Crystal record: LiAlSnSe4 (I-4)

LiAlSnSe4 was built from CuAlSnSe4 (I-4) by replacing Cu by Li.

Method
HSE06: hybrid DFT (VASP), gave the structure
r2SCAN: meta-GGA DFT (VASP), relaxed for itself
PET-MAD-S 1.6: machine-learned potential, relaxed for itself
r2SCAN0: hybrid DFT (VASP), at the HSE06 geometry

Computing times, on virtual CPUs of a shared Intel Xeon server
Method | k-points | One run
HSE06 (VASP) | 3×3×3 | 6.2 min on 2 CPUs
r2SCAN (VASP) | 6×6×6 | 3.9 min on 4 CPUs
r2SCAN0 (VASP) | 4×4×4 | 3.5 min on 16 CPUs
PET-MAD-S 1.6 | n/a | under 1 s on 1 CPU
One run is the wall time to compute the 7-atom cell from scratch, at fixed geometry with those k-points, plus any analysis of its bands, orbitals and charges, which differs between methods. Semilocal runs correct the energies, forces and stresses of HSE06 (VASP) for a coarse k-mesh, and a single run's time leaves them out.

Optical values are for the mean permittivity over polarisations, from direct transitions, broadened by 0.1 eV or more, and lack excitons, local fields and phonons. They have a k-mesh of their own (10×10×10), which can leave them a few per cent off. For r2SCAN0 they come from the transitions of r2SCAN, all moved by the difference between the direct gaps, which can jump by a few tenths of an eV where that gap changes its k-point or its bands. For HSE06 they come from its own bands, often on a coarser mesh. The onset of absorption is not the band gap. In tests on known crystals, it was typically 23% too low in PBEsol and 8% too low in r2SCAN, but 9% too high with the hybrid HSE06. In tests on transparent crystals, the index at 589 nm was typically 11% too high in PBEsol and 6% too high in r2SCAN, and 3 or 4% off with the hybrid HSE06. In tests on known crystals, the index and extinction at 193 nm were typically 0.1 off, and at times 0.6. A method whose gap is too narrow can find absorption in a crystal that is really transparent at that wavelength. r2SCAN0 is a global hybrid on r2SCAN. r2SCAN0 typically makes a semiconductor's gap 0.7 eV too wide. The HSE06 k-mesh is coarse, which can put its gap about 0.05 eV off.

Structure
The crystal is tetragonal, I-4 (No. 82), with a = 5.926 Å, c = 10.708 Å. Its sites are Al 2b (0, 0, 1/2); Li 2a (0, 0, 0); Se 8g (0.229, 0.244, 0.3748); Sn 2d (1/2, 0, 1/4). Li has 4 Se at 2.58 Å; Al has 4 Se at 2.40 Å; Sn has 4 Se at 2.54 Å.

Stability
At 0 K, PET-MAD-S 1.6 finds no imaginary vibration in a supercell of 56 atoms.

Properties
Property | HSE06 | r2SCAN | PET-MAD-S 1.6 | r2SCAN0
Band gap (eV) | 2.73 | 2.11 | n/a | 3.61
Formation energy (eV/atom) | −0.870 | −0.893 | −0.892 | n/a
Volume per atom (Å³) | 26.86 | 26.72 | 26.75 | n/a
Onset of strong absorption (10 per μm), in eV | 3.21 | 2.54 | n/a | 3.96
Reflectance at 589 nm (%) | 18.4 | 23.3 | n/a | 16.2
Refractive index at 589 nm | 2.50 | 2.86 | n/a | 2.35
Extinction coefficient at 193 nm | 1.84 | 1.81 | n/a | 1.22
Bulk modulus (GPa) | n/a | n/a | 26 | n/a
Harmonic-mean hole mass (m_e) | n/a | 0.52 | n/a | n/a

In HSE06 the gap is direct; the valence edge is mainly Se p; the conduction edge is mainly Se p and Sn s. PBEsol in the program VASP disagrees on the reflectance at 589 nm, giving 32.3%.